Relaxed structures: Ag2SiSeTe2

Films of Ag2SiSeTe2 with (010) faces were cut to different thicknesses. Each has the bulk's composition, and bare surfaces. Indices refer to the conventional cell of the ordered crystal (Cmc21). The in-plane lattice was held at the bulk's, and all atoms relaxed.

The (010) surface of Ag2SiSeTe2 (Cmc21), 3.7 Å film, relaxed in HSE06:
12
Lattice="13.2033 0 0 0 6.8786 0 0 0 14.5741" pbc="T T F"
Te 4.546 5.997 6.105
Te 8.658 5.997 6.105
Si 6.602 0.21 6.827
Se 0 5.609 6.789
Ag 2.239 0.105 7.229
Ag 10.964 0.105 7.229
Ag 4.362 3.544 7.347
Ag 8.841 3.544 7.347
Si 0 3.649 7.75
Se 6.602 2.17 7.788
Te 2.056 2.558 8.472
Te 11.147 2.558 8.472

The (010) surface of Ag2SiSeTe2 (Cmc21), 3.7 Å film, relaxed in PBEsol:
12
Lattice="12.9493 0 0 0 6.8742 0 0 0 14.5741" pbc="T T F"
Te 4.414 5.963 6.147
Te 8.535 5.963 6.147
Si 6.475 0.213 6.846
Se 0 5.656 6.824
Ag 2.183 0.108 7.242
Ag 10.766 0.108 7.242
Ag 4.292 3.545 7.334
Ag 8.658 3.545 7.334
Si 0 3.65 7.731
Se 6.475 2.219 7.754
Te 2.061 2.526 8.43
Te 10.888 2.526 8.43

The (010) surface of Ag2SiSeTe2 (Cmc21), 3.7 Å film, relaxed in r2SCAN:
12
Lattice="13.1469 0 0 0 6.9081 0 0 0 14.5741" pbc="T T F"
Te 4.51 6.014 6.117
Te 8.637 6.014 6.117
Si 6.573 0.213 6.82
Se 0 5.652 6.832
Ag 2.234 0.104 7.25
Ag 10.912 0.104 7.25
Ag 4.339 3.558 7.327
Ag 8.808 3.558 7.327
Se 6.573 2.198 7.745
Si 0 3.668 7.756
Te 2.064 2.56 8.46
Te 11.083 2.56 8.46

The (010) surface of Ag2SiSeTe2 (Cmc21), 7.4 Å film, relaxed in HSE06:
24
Lattice="13.2033 0 0 0 6.8786 0 0 0 18.2663" pbc="T T F"
Te 4.582 6.413 6.722
Te 8.621 6.413 6.722
Se 0 5.789 7.083
Te 2.024 2.263 7.165
Te 11.179 2.263 7.165
Si 0 3.641 7.246
Ag 4.217 3.843 7.534
Ag 8.986 3.843 7.534
Si 6.602 0.047 8.043
Se 6.602 2.551 8.092
Ag 2.354 6.367 8.407
Ag 10.849 6.367 8.407
Ag 2.354 2.928 9.862
Ag 10.849 2.928 9.862
Si 6.602 3.486 10.226
Se 6.602 5.99 10.177
Ag 4.217 0.404 10.735
Ag 8.987 0.404 10.735
Si 0 0.202 11.023
Te 2.024 5.702 11.104
Te 11.179 5.702 11.104
Se 0 2.35 11.186
Te 4.582 2.973 11.547
Te 8.621 2.973 11.547

The (010) surface of Ag2SiSeTe2 (Cmc21), 7.4 Å film, relaxed in PBEsol:
24
Lattice="12.9493 0 0 0 6.8742 0 0 0 18.2663" pbc="T T F"
Te 4.465 6.353 6.8
Te 8.484 6.353 6.8
Se 0 5.775 7.125
Te 2.035 2.215 7.201
Te 10.915 2.215 7.201
Si 0 3.602 7.359
Ag 4.088 3.88 7.8
Ag 8.861 3.88 7.8
Se 6.475 2.589 8.011
Si 6.475 0.09 8.123
Ag 2.244 6.413 8.429
Ag 10.706 6.413 8.429
Ag 2.245 2.97 9.84
Ag 10.705 2.97 9.84
Si 6.475 3.527 10.147
Se 6.475 6.026 10.259
Ag 4.088 0.443 10.471
Ag 8.862 0.443 10.471
Si 0 0.163 10.908
Se 0 2.336 11.143
Te 2.035 5.65 11.066
Te 10.915 5.65 11.066
Te 4.465 2.916 11.47
Te 8.484 2.916 11.47

The (010) surface of Ag2SiSeTe2 (Cmc21), 7.4 Å film, relaxed in r2SCAN:
24
Lattice="13.1469 0 0 0 6.9081 0 0 0 18.2663" pbc="T T F"
Te 4.563 6.415 6.727
Te 8.584 6.415 6.727
Te 2.021 2.269 7.131
Te 11.125 2.269 7.131
Si 0 3.658 7.246
Se 0 5.818 7.176
Ag 4.144 3.897 7.677
Ag 9.003 3.897 7.677
Si 6.573 0.061 8.062
Se 6.573 2.582 8.074
Ag 2.385 6.368 8.443
Ag 10.761 6.368 8.443
Ag 2.386 2.912 9.826
Ag 10.761 2.912 9.826
Si 6.573 3.515 10.208
Se 6.573 6.036 10.196
Ag 4.144 0.443 10.593
Ag 9.003 0.443 10.593
Si 0 0.203 11.023
Se 0 2.363 11.093
Te 2.021 5.722 11.137
Te 11.126 5.722 11.137
Te 4.563 2.961 11.542
Te 8.584 2.961 11.542

The (010) surface of Ag2SiSeTe2 (Cmc21), 11.1 Å film, relaxed in HSE06:
36
Lattice="13.2033 0 0 0 6.8786 0 0 0 21.9586" pbc="T T F"
Se 0 5.77 6.37
Te 4.615 6.4 6.593
Te 8.588 6.4 6.593
Si 0 3.756 7.16
Ag 4.332 3.819 7.338
Ag 8.872 3.819 7.338
Te 2.004 2.42 7.5
Te 11.199 2.42 7.5
Ag 2.121 6.433 7.878
Ag 11.082 6.433 7.878
Si 6.602 6.83 7.99
Se 6.602 2.466 8.062
Ag 2.033 3.344 10.149
Ag 11.171 3.344 10.149
Se 6.602 5.803 10.145
Si 6.602 3.365 10.209
Te 2.082 6.098 10.623
Te 11.121 6.098 10.623
Te 4.52 2.658 11.338
Te 8.684 2.658 11.338
Se 0 2.363 11.816
Si 0 6.804 11.752
Ag 4.571 6.783 11.814
Ag 8.632 6.783 11.814
Se 0 5.905 13.899
Si 0 3.39 13.972
Ag 4.48 2.992 14.084
Ag 8.723 2.992 14.084
Te 4.597 5.857 14.461
Te 8.606 5.857 14.461
Ag 2.271 0.379 14.623
Ag 10.933 0.379 14.623
Si 6.602 0.315 14.801
Te 1.986 2.96 15.369
Te 11.217 2.96 15.369
Se 6.602 2.329 15.591

The (010) surface of Ag2SiSeTe2 (Cmc21), 11.1 Å film, relaxed in PBEsol:
36
Lattice="12.9493 0 0 0 6.8742 0 0 0 21.9586" pbc="T T F"
Se 0 5.686 6.703
Te 4.491 6.349 6.727
Te 8.459 6.349 6.727
Te 1.998 2.187 7.52
Te 10.951 2.187 7.52
Si 0 3.667 7.59
Ag 4.097 3.863 7.665
Ag 8.852 3.863 7.665
Se 6.475 2.57 7.972
Si 6.475 0.039 8.109
Ag 2.132 6.219 8.149
Ag 10.818 6.219 8.149
Ag 1.804 3.618 9.834
Ag 11.146 3.618 9.834
Si 6.475 3.467 10.13
Se 6.475 5.901 10.265
Te 2.167 6.141 10.86
Te 10.782 6.141 10.86
Te 4.308 2.704 11.102
Te 8.642 2.704 11.102
Se 0 2.464 11.696
Si 0 0.03 11.831
Ag 4.671 0.181 12.127
Ag 8.278 0.181 12.127
Ag 4.343 2.781 13.812
Ag 8.606 2.781 13.812
Si 0 3.475 13.852
Se 0 6.007 13.99
Ag 2.377 0.426 14.297
Ag 10.572 0.426 14.297
Si 6.475 0.229 14.372
Te 4.476 5.623 14.442
Te 8.473 5.623 14.442
Te 1.984 2.911 15.234
Te 10.965 2.911 15.234
Se 6.475 2.248 15.259

The (010) surface of Ag2SiSeTe2 (Cmc21), 11.1 Å film, relaxed in r2SCAN:
36
Lattice="13.1469 0 0 0 6.9081 0 0 0 21.9586" pbc="T T F"
Se 0 5.758 6.583
Te 4.602 6.405 6.628
Te 8.545 6.405 6.628
Si 0 3.7 7.279
Te 1.998 2.286 7.424
Te 11.149 2.286 7.424
Ag 4.179 3.892 7.538
Ag 8.968 3.892 7.538
Si 6.573 0.001 8.041
Se 6.573 2.543 8.003
Ag 2.209 6.288 8.024
Ag 10.938 6.288 8.024
Ag 1.986 3.522 9.902
Ag 11.16 3.522 9.902
Si 6.573 3.45 10.149
Se 6.573 5.893 10.196
Te 2.127 6.165 10.762
Te 11.02 6.165 10.762
Te 4.447 2.711 11.2
Te 8.7 2.711 11.2
Se 0 2.439 11.765
Si 0 6.904 11.813
Ag 4.587 0.068 12.059
Ag 8.56 0.068 12.059
Ag 4.364 2.835 13.937
Ag 8.783 2.835 13.937
Si 0 3.455 13.92
Se 0 5.998 13.959
Ag 2.394 0.438 14.424
Ag 10.753 0.438 14.424
Te 4.576 5.741 14.538
Te 8.571 5.741 14.538
Si 6.573 0.247 14.683
Te 1.972 2.951 15.334
Te 11.175 2.951 15.334
Se 6.573 2.305 15.378
